Relaxed structures: CuGaCl4

Biaxial strain was applied to CuGaCl4 in the (001) plane. Positive strain is tensile. The atoms and the rest of the lattice relaxed, so that the only stress is the imposed one.

CuGaCl4 (I-4), relaxed in PBEsol:
{"group": "I-4", "cell": {"a": 5.501, "c": 9.985}, "sites": [["Cl", "8g", 0.2279, 0.2622, 0.875], ["Cu", "2a", 0, 0, 0], ["Ga", "2d", 0, 0.5, 0.75]]}

CuGaCl4 (I-4), -2% biaxial strain in the (001) plane, relaxed in r2SCAN:
{"group": "I-4", "cell": {"a": 5.35, "c": 10.323}, "sites": [["Cl", "8g", 0.2361, 0.7383, 0.6273], ["Cu", "2a", 0, 0, 0], ["Ga", "2d", 0, 0.5, 0.75]]}

CuGaCl4 (I-4), -2% biaxial strain in the (001) plane, relaxed in PBEsol:
{"group": "I-4", "cell": {"a": 5.391, "c": 10.137}, "sites": [["Cl", "8g", 0.2343, 0.2615, 0.8744], ["Cu", "2a", 0, 0, 0], ["Ga", "2d", 0, 0.5, 0.75]]}

CuGaCl4 (I-4), -1% biaxial strain in the (001) plane, relaxed in r2SCAN:
{"group": "I-4", "cell": {"a": 5.405, "c": 10.233}, "sites": [["Cl", "8g", 0.2354, 0.7356, 0.6269], ["Cu", "2a", 0, 0, 0], ["Ga", "2d", 0, 0.5, 0.75]]}

CuGaCl4 (I-4), -1% biaxial strain in the (001) plane, relaxed in PBEsol:
{"group": "I-4", "cell": {"a": 5.446, "c": 10.062}, "sites": [["Cl", "8g", 0.2311, 0.2619, 0.8747], ["Cu", "2a", 0, 0, 0], ["Ga", "2d", 0, 0.5, 0.75]]}

CuGaCl4 (I-4), +1% biaxial strain in the (001) plane, relaxed in r2SCAN:
{"group": "I-4", "cell": {"a": 5.514, "c": 10.054}, "sites": [["Cl", "8g", 0.2299, 0.2657, 0.8739], ["Cu", "2a", 0, 0, 0], ["Ga", "2d", 0, 0.5, 0.75]]}

CuGaCl4 (I-4), +1% biaxial strain in the (001) plane, relaxed in PBEsol:
{"group": "I-4", "cell": {"a": 5.556, "c": 9.91}, "sites": [["Cl", "8g", 0.2246, 0.2625, 0.8753], ["Cu", "2a", 0, 0, 0], ["Ga", "2d", 0, 0.5, 0.75]]}

CuGaCl4 (I-4), +2% biaxial strain in the (001) plane, relaxed in r2SCAN:
{"group": "I-4", "cell": {"a": 5.568, "c": 9.966}, "sites": [["Cl", "8g", 0.227, 0.2662, 0.8744], ["Cu", "2a", 0, 0, 0], ["Ga", "2d", 0, 0.5, 0.75]]}

CuGaCl4 (I-4), +2% biaxial strain in the (001) plane, relaxed in PBEsol:
{"group": "I-4", "cell": {"a": 5.611, "c": 9.838}, "sites": [["Cl", "8g", 0.2213, 0.2628, 0.8757], ["Cu", "2a", 0, 0, 0], ["Ga", "2d", 0, 0.5, 0.75]]}

CuGaCl4 (I-4), +2% biaxial strain in the (001) plane, other dimensions held, relaxed in r2SCAN:
{"group": "I-4", "cell": {"a": 5.568, "c": 10.143}, "sites": [["Cl", "8g", 0.224, 0.2651, 0.8736], ["Cu", "2a", 0, 0, 0], ["Ga", "2d", 0, 0.5, 0.75]]}

CuGaCl4 (I-4), +2% biaxial strain in the (001) plane, other dimensions held, relaxed in PBEsol:
{"group": "I-4", "cell": {"a": 5.611, "c": 9.984}, "sites": [["Cl", "8g", 0.2187, 0.2618, 0.875], ["Cu", "2a", 0, 0, 0], ["Ga", "2d", 0, 0.5, 0.75]]}
